Relaxed structures: InGa3O6

One point defect at a time was put into InGa3O6: O vacancy (site 2 of 6); O vacancy (site 5 of 6). The perfect cell has 30 atoms. Its lattice was held, and the atoms relaxed.

A neutral O vacancy (site 2 of 6) in InGa3O6 (Cm), 30-atom cell, relaxed in PBE (VASP):
29
Lattice="-1.3914 3.1774 5.8467 -5.0111 1.5887 -5.9031 -6.4025 -4.7661 -0.0564" pbc="T T T"
O -5.554 0.014 -4.485
In -9.808 -1.594 -4.092
O -7.729 -1.577 -3.309
O -9.9 0.004 -2.544
O -3.492 1.589 -2.468
Ga -7.909 -3.198 -1.868
Ga -7.911 0.014 -1.885
O -5.954 0.088 -1.582
Ga -5.113 -1.59 -1.266
Ga -11.423 -0.228 -1.339
Ga -5.033 1.821 -1.278
O -8.187 -1.6 -0.72
O -1.819 -0.035 -0.655
O -8.207 1.634 -0.738
O -10.776 -0.006 0.417
O -4.431 -1.592 0.452
O -4.435 1.601 0.492
Ga -7.907 -1.61 1.13
Ga -7.885 1.598 1.108
Ga -1.497 0.01 1.195
O -6.981 -0.008 1.385
O -6.947 -3.184 1.483
In -4.872 -0.013 1.793
In -4.852 3.199 1.829
O -9.16 -1.654 2.572
O -2.775 0.051 2.6
O -5.026 1.585 3.361
Ga -3.175 1.593 4.01
O -7.348 -0.091 4.286

A neutral O vacancy (site 5 of 6) in InGa3O6 (Cm), 30-atom cell, relaxed in PBE (VASP):
29
Lattice="-1.3914 3.1774 5.8467 -5.0111 1.5887 -5.9031 -6.4025 -4.7661 -0.0564" pbc="T T T"
O -5.589 0.032 -4.427
In -9.923 -1.582 -4.039
O -7.779 -1.613 -3.2
O -9.93 -0.016 -2.468
O -3.528 1.594 -2.443
Ga -7.863 -3.329 -2.065
Ga -7.942 0.041 -1.834
O -5.946 3.163 -1.576
O -5.967 -0.017 -1.527
Ga -11.42 -0.007 -1.287
Ga -4.983 -1.595 -1.22
Ga -4.996 1.576 -1.236
O -1.827 -0.001 -0.703
O -8.252 1.625 -0.696
O -4.384 -1.599 0.525
O -10.829 0.013 0.459
O -4.392 1.579 0.502
Ga -7.994 -1.533 0.756
Ga -1.512 0.051 1.154
Ga -7.906 1.601 1.155
O -6.992 -3.113 1.33
O -6.976 0.007 1.419
In -4.862 3.168 1.833
In -4.882 -0.008 1.851
O -9.156 -1.614 2.475
O -2.768 -0.006 2.61
O -4.945 1.586 3.387
Ga -2.914 1.579 4
O -7.358 0.006 4.303
